Relaxed structures: PtGeSeTe

In PtGeSeTe, every Ge atom was replaced by Cd or Pb. Each began in the structure of PtGeSeTe, and the atoms and the lattice relaxed within its symmetry.

PtGeSeTe (P4/mmm), unstable to distortion according to a learned potential, relaxed in r2SCAN+SOC:
{"group": "P4/mmm", "cell": {"a": 3.906, "c": 5.592}, "sites": [["Ge", "1a", 0, 0, 0], ["Pt", "1d", 0.5, 0.5, 0.5], ["Se", "1c", 0.5, 0.5, 0], ["Te", "1b", 0, 0, 0.5]]}

PtCdSeTe (P4/mmm), unstable to distortion according to a learned potential, relaxed in PBEsol:
{"group": "P4/mmm", "cell": {"a": 3.909, "c": 5.642}, "sites": [["Cd", "1a", 0, 0, 0], ["Pt", "1d", 0.5, 0.5, 0.5], ["Se", "1c", 0.5, 0.5, 0], ["Te", "1b", 0, 0, 0.5]]}

PtCdSeTe (P4/mmm), unstable to distortion according to a learned potential, relaxed in r2SCAN+SOC:
{"group": "P4/mmm", "cell": {"a": 3.947, "c": 5.72}, "sites": [["Cd", "1a", 0, 0, 0], ["Pt", "1d", 0.5, 0.5, 0.5], ["Se", "1c", 0.5, 0.5, 0], ["Te", "1b", 0, 0, 0.5]]}

PtPbSeTe (P4/mmm), unstable to distortion according to a learned potential, relaxed in PBEsol:
{"group": "P4/mmm", "cell": {"a": 4.038, "c": 5.871}, "sites": [["Pb", "1a", 0, 0, 0], ["Pt", "1d", 0.5, 0.5, 0.5], ["Se", "1c", 0.5, 0.5, 0], ["Te", "1b", 0, 0, 0.5]]}

PtPbSeTe (P4/mmm), unstable to distortion according to a learned potential, relaxed in r2SCAN+SOC:
{"group": "P4/mmm", "cell": {"a": 4.079, "c": 5.934}, "sites": [["Pb", "1a", 0, 0, 0], ["Pt", "1d", 0.5, 0.5, 0.5], ["Se", "1c", 0.5, 0.5, 0], ["Te", "1b", 0, 0, 0.5]]}

PtCdSeTe (P4/mmm), held on the lattice of PtGeSeTe, relaxed in r2SCAN:
{"group": "P4/mmm", "cell": {"a": 3.905, "c": 5.591}, "sites": [["Cd", "1a", 0, 0, 0], ["Pt", "1d", 0.5, 0.5, 0.5], ["Se", "1c", 0.5, 0.5, 0], ["Te", "1b", 0, 0, 0.5]]}

PtCdSeTe (P4/mmm), held on the lattice of PtGeSeTe, relaxed in PBEsol:
{"group": "P4/mmm", "cell": {"a": 3.875, "c": 5.531}, "sites": [["Cd", "1a", 0, 0, 0], ["Pt", "1d", 0.5, 0.5, 0.5], ["Se", "1c", 0.5, 0.5, 0], ["Te", "1b", 0, 0, 0.5]]}

PtCdSeTe (P4/mmm), held on the lattice of PtGeSeTe, relaxed in r2SCAN+SOC:
{"group": "P4/mmm", "cell": {"a": 3.906, "c": 5.592}, "sites": [["Cd", "1a", 0, 0, 0], ["Pt", "1d", 0.5, 0.5, 0.5], ["Se", "1c", 0.5, 0.5, 0], ["Te", "1b", 0, 0, 0.5]]}
